Relaxed structures: In4AlP5

Biaxial strain was applied to In4AlP5 in the (10-10) plane. Positive strain is tensile. Indices refer to the conventional cell of the ordered crystal (R3m). On the cubic axes of the simpler crystal in which Al and In aren't told apart, (10-10) is of the type {211}. The atoms and the rest of the lattice relaxed, so that the only stress is the imposed one.

In4AlP5 (R3m), -2.4% biaxial strain in the (10-10) plane, relaxed in PBE (VASP):
{"group": "Cm", "cell": {"a": 7.312, "b": 4.048, "c": 16.754, "beta": 99.19}, "sites": [["Al", "2a", 0.0999, 0.5, 0.8007], ["In", "2a", 0.205, 0, 0.6077], ["In", "2a", 0.3033, 0.5, 0.403], ["In", "2a", 0.4014, 0, 0.1983], ["In", "2a", 0.4997, 0.5, 0.9932], ["P", "2a", 0.0516, 0.5, 0.6591], ["P", "2a", 0.15, 0, 0.4545], ["P", "2a", 0.2482, 0.5, 0.2498], ["P", "2a", 0.3466, 0, 0.045], ["P", "2a", 0.4443, 0.5, 0.8388]]}

In4AlP5 (R3m), -1.2% biaxial strain in the (10-10) plane, relaxed in PBE (VASP):
{"group": "Cm", "cell": {"a": 7.246, "b": 4.098, "c": 16.935, "beta": 98.61}, "sites": [["Al", "2a", 0.0999, 0.5, 0.8002], ["In", "2a", 0.2035, 0, 0.6072], ["In", "2a", 0.3021, 0.5, 0.4026], ["In", "2a", 0.4004, 0, 0.1979], ["In", "2a", 0.4985, 0.5, 0.9929], ["P", "2a", 0.0523, 0.5, 0.6594], ["P", "2a", 0.151, 0, 0.4548], ["P", "2a", 0.2493, 0.5, 0.2502], ["P", "2a", 0.3475, 0, 0.0455], ["P", "2a", 0.4455, 0.5, 0.8393]]}

In4AlP5 (R3m), +1.2% biaxial strain in the (10-10) plane, relaxed in PBE (VASP):
{"group": "Cm", "cell": {"a": 7.125, "b": 4.197, "c": 17.298, "beta": 97.49}, "sites": [["Al", "2a", 0.0998, 0.5, 0.7993], ["In", "2a", 0.2013, 0, 0.6065], ["In", "2a", 0.2997, 0.5, 0.402], ["In", "2a", 0.3981, 0, 0.1974], ["In", "2a", 0.4965, 0.5, 0.9925], ["P", "2a", 0.0541, 0.5, 0.6599], ["P", "2a", 0.1525, 0, 0.4554], ["P", "2a", 0.2509, 0.5, 0.2508], ["P", "2a", 0.3494, 0, 0.0461], ["P", "2a", 0.4475, 0.5, 0.8402]]}

In4AlP5 (R3m), +2.4% biaxial strain in the (10-10) plane, relaxed in PBE (VASP):
{"group": "Cm", "cell": {"a": 7.069, "b": 4.247, "c": 17.482, "beta": 96.96}, "sites": [["Al", "2a", 0.0997, 0.5, 0.7989], ["In", "2a", 0.2004, 0, 0.6063], ["In", "2a", 0.2989, 0.5, 0.4018], ["In", "2a", 0.3971, 0, 0.1971], ["In", "2a", 0.4955, 0.5, 0.9923], ["P", "2a", 0.055, 0.5, 0.6601], ["P", "2a", 0.1535, 0, 0.4557], ["P", "2a", 0.2517, 0.5, 0.251], ["P", "2a", 0.3501, 0, 0.0463], ["P", "2a", 0.4482, 0.5, 0.8405]]}

In4AlP5 (R3m), +2.4% biaxial strain in the (10-10) plane, other dimensions held, relaxed in PBE (VASP):
{"group": "Cm", "cell": {"a": 7.182, "b": 4.247, "c": 17.519, "beta": 97.86}, "sites": [["Al", "2a", 0.4001, 0, 0.2011], ["In", "2a", 0.0036, 0, 0.0073], ["In", "2a", 0.1021, 0.5, 0.8026], ["In", "2a", 0.2008, 0, 0.5979], ["In", "2a", 0.2995, 0.5, 0.3935], ["P", "2a", 0.0521, 0, 0.1597], ["P", "2a", 0.15, 0.5, 0.9538], ["P", "2a", 0.2485, 0, 0.7492], ["P", "2a", 0.3472, 0.5, 0.5446], ["P", "2a", 0.4459, 0, 0.3402]]}
